Relaxed structures: BaMgGaSn2

In BaMgGaSn2, every Mg atom was replaced by Al, Zn or Ag. Each began in the structure of BaMgGaSn2, and the atoms and the lattice relaxed within its symmetry.

BaAlGaSn2 (I-4m2), relaxed in r2SCAN:
{"group": "I-4m2", "cell": {"a": 4.752, "c": 12.454}, "sites": [["Al", "2d", 0, 0.5, 0.75], ["Ba", "2a", 0, 0, 0], ["Ga", "2c", 0, 0.5, 0.25], ["Sn", "4e", 0, 0, 0.3703]]}

BaZnGaSn2 (I-4m2), relaxed in r2SCAN:
{"group": "I-4m2", "cell": {"a": 4.981, "c": 10.842}, "sites": [["Ba", "2a", 0, 0, 0], ["Ga", "2c", 0, 0.5, 0.25], ["Sn", "4e", 0, 0, 0.3668], ["Zn", "2d", 0, 0.5, 0.75]]}

BaAgGaSn2 (I-4m2), unstable to distortion according to a learned potential, relaxed in r2SCAN:
{"group": "I-4m2", "cell": {"a": 4.905, "c": 11.34}, "sites": [["Ag", "2d", 0, 0.5, 0.75], ["Ba", "2a", 0, 0, 0], ["Ga", "2c", 0, 0.5, 0.25], ["Sn", "4e", 0, 0, 0.3734]]}

BaAlGaSn2 (I-4m2), held on the lattice of BaMgGaSn2, relaxed in PBEsol:
{"group": "I-4m2", "cell": {"a": 4.679, "c": 12.664}, "sites": [["Al", "2d", 0, 0.5, 0.75], ["Ba", "2a", 0, 0, 0], ["Ga", "2c", 0, 0.5, 0.25], ["Sn", "4e", 0, 0, 0.3738]]}

BaAlGaSn2 (I-4m2), held on the lattice of BaMgGaSn2, relaxed in r2SCAN:
{"group": "I-4m2", "cell": {"a": 4.734, "c": 12.767}, "sites": [["Al", "2d", 0, 0.5, 0.75], ["Ba", "2a", 0, 0, 0], ["Ga", "2c", 0, 0.5, 0.25], ["Sn", "4e", 0, 0, 0.3701]]}
